Relaxed structures: K2ThF6

The amount of O in K2ThF6 was varied, by putting it in place of one F atom (10-fold site) in cells of 27, 18 and 9 atoms. In each cell the atoms and the lattice relaxed.

K2ThF6 (P-62m), relaxed in HSE06:
{"group": "P-62m", "cell": {"a": 6.624, "c": 3.829}, "sites": [["F", "3f", 0, 0.344, 0], ["F", "3g", 0, 0.7727, 0.5], ["K", "2d", "1/3", "2/3", 0.5], ["Th", "1a", 0, 0, 0]]}

O substituting for F (10-fold site) in K2ThF6 (P-62m), 5.56% O, spin-polarized, relaxed in HSE06:
27
Lattice="-3.3506 5.7162 -3.8315 -6.7011 0 3.8316 3.3506 5.7162 3.8315" pbc="T T T"
F -2.608 4.401 -1.927
F -4.861 5.716 -1.908
F -2.608 7.031 -1.927
F -1.16 1.97 -0.008
F -4.489 3.752 0.05
F -7.787 5.716 0.004
Th -3.333 5.716 -0.002
F -1.048 5.716 -0.011
F -4.489 7.681 0.05
F -1.16 9.463 -0.008
K -3.358 1.896 1.926
K -6.76 3.807 1.91
K -0.002 3.832 1.906
F -2.566 4.41 1.917
O -4.869 5.716 1.923
F -2.566 7.023 1.917
K -6.76 7.625 1.91
K -0.002 7.601 1.906
K -3.358 9.536 1.926
F -4.474 3.75 3.792
Th -3.314 5.716 3.836
F -1.023 5.716 3.839
Th 3.337 5.716 3.83
F -4.474 7.682 3.792
F -4.852 5.716 5.735
F -2.59 4.405 5.758
F -2.59 7.027 5.758

O substituting for F (10-fold site) in K2ThF6 (P-62m), 5.56% O, spin-polarized, relaxed in PBEsol:
27
Lattice="-3.3151 5.6552 -3.7938 -6.6318 0 3.7952 3.3151 5.6552 3.7938" pbc="T T T"
F -2.576 4.338 -1.907
F -4.824 5.655 -1.882
F -2.576 6.972 -1.907
F -1.169 1.964 -0.007
F -7.689 5.655 0.003
Th -3.296 5.655 0.006
F -1.01 5.655 -0.01
F -1.169 9.346 -0.007
F -4.468 3.7 0.073
F -4.468 7.611 0.073
K -3.329 1.872 1.907
K -6.677 3.787 1.896
K 0.007 3.794 1.884
F -2.516 4.344 1.9
O -4.793 5.655 1.904
F -2.516 6.967 1.9
K -6.677 7.524 1.896
K 0.007 7.517 1.884
K -3.329 9.438 1.907
F -4.457 3.698 3.732
F -4.457 7.612 3.732
Th -3.279 5.655 3.792
F -0.985 5.655 3.804
Th 3.296 5.655 3.792
F -2.565 4.34 5.701
F -4.817 5.655 5.673
F -2.565 6.97 5.701

O substituting for F (10-fold site) in K2ThF6 (P-62m), 5.56% O, spin-polarized, relaxed in r2SCAN:
27
Lattice="-3.3181 5.6615 -3.8178 -6.637 0 3.8186 3.3181 5.6615 3.8178" pbc="T T T"
F -2.575 4.344 -1.919
F -4.831 5.662 -1.9
F -2.575 6.979 -1.919
F -1.169 1.982 -0.007
F -7.679 5.662 0.004
Th -3.3 5.662 0
F -1.003 5.662 -0.008
F -1.169 9.341 -0.007
F -4.471 3.689 0.056
F -4.471 7.634 0.056
K -3.325 1.875 1.921
K -6.689 3.775 1.905
K 0.002 3.796 1.897
F -2.529 4.35 1.911
O -4.83 5.662 1.916
F -2.529 6.973 1.911
K -6.689 7.548 1.905
K 0.002 7.527 1.897
K -3.325 9.448 1.921
F -4.459 3.689 3.773
Th -3.281 5.662 3.821
F -0.975 5.662 3.825
Th 3.303 5.662 3.816
F -4.459 7.634 3.773
F -2.558 4.347 5.737
F -4.822 5.662 5.715
F -2.558 6.976 5.737

O substituting for F (10-fold site) in K2ThF6 (P-62m), 8.33% O, spin-polarized, relaxed in HSE06:
{"group": "Amm2", "cell": {"a": 7.666, "b": 11.412, "c": 6.739}, "sites": [["F", "2b", 0.5, 0, 0.778], ["F", "4c", 0.2513, 0, 0.3425], ["F", "4d", 0, 0.1145, 0.1139], ["F", "4e", 0.5, 0.1159, 0.1138], ["F", "8f", 0.2451, 0.172, 0.8306], ["K", "4d", 0, 0.1668, 0.4907], ["K", "4e", 0.5, 0.1642, 0.4993], ["O", "2a", 0, 0, 0.7731], ["Th", "4c", 0.2506, 0, 0.003]]}

O substituting for F (10-fold site) in K2ThF6 (P-62m), 8.33% O, spin-polarized, relaxed in PBEsol:
{"group": "Amm2", "cell": {"a": 7.583, "b": 11.293, "c": 6.667}, "sites": [["F", "2b", 0.5, 0, 0.7755], ["F", "4c", 0.2526, 0, 0.3463], ["F", "4d", 0, 0.1159, 0.1175], ["F", "4e", 0.5, 0.118, 0.1131], ["F", "8f", 0.2422, 0.1731, 0.8259], ["K", "4d", 0, 0.1657, 0.4944], ["K", "4e", 0.5, 0.1632, 0.4979], ["O", "2a", 0, 0, 0.777], ["Th", "4c", 0.2498, 0, 0.0028]]}

O substituting for F (10-fold site) in K2ThF6 (P-62m), 8.33% O, spin-polarized, relaxed in r2SCAN:
{"group": "Amm2", "cell": {"a": 7.635, "b": 11.306, "c": 6.673}, "sites": [["F", "2a", 0, 0, 0.7754], ["F", "4c", 0.2484, 0, 0.3479], ["F", "4d", 0, 0.1174, 0.1148], ["F", "4e", 0.5, 0.1159, 0.1158], ["F", "8f", 0.2556, 0.1744, 0.8266], ["K", "4d", 0, 0.1639, 0.4992], ["K", "4e", 0.5, 0.1665, 0.4924], ["O", "2b", 0.5, 0, 0.772], ["Th", "4c", 0.2495, 0, 0.003]]}

O substituting for F (10-fold site) in K2ThF6 (P-62m), 16.7% O, spin-polarized, relaxed in HSE06:
9
Lattice="0 0 3.8399 6.8651 0 0 -3.4326 5.6657 0" pbc="T T T"
Th 0.041 0 0
F 2.34 0 0
F -1.13 1.958 0
F 2.302 3.707 0
O 5.34 0 1.92
F 0.781 1.321 1.92
K 3.354 1.864 1.92
K -0.078 3.802 1.92
F 4.213 4.344 1.92

O substituting for F (10-fold site) in K2ThF6 (P-62m), 16.7% O, spin-polarized, relaxed in PBEsol:
9
Lattice="0 0 3.7894 6.7717 0 0 -3.3859 5.6161 0" pbc="T T T"
Th 0.036 0 0
F 2.338 0 0
F -1.17 1.947 0
F 2.216 3.669 0
O 5.286 0 1.895
F 0.781 1.336 1.895
K 3.33 1.828 1.895
K -0.055 3.788 1.895
F 4.167 4.281 1.895

O substituting for F (10-fold site) in K2ThF6 (P-62m), 16.7% O, spin-polarized, relaxed in r2SCAN:
9
Lattice="0 0 3.8209 6.7879 0 0 -3.3939 5.6188 0" pbc="T T T"
Th 0.04 0 0
F 2.35 0 0
F -1.155 1.965 0
F 2.239 3.654 0
O 5.27 0 1.91
F 0.783 1.329 1.91
K 3.33 1.842 1.91
K -0.064 3.777 1.91
F 4.177 4.29 1.91
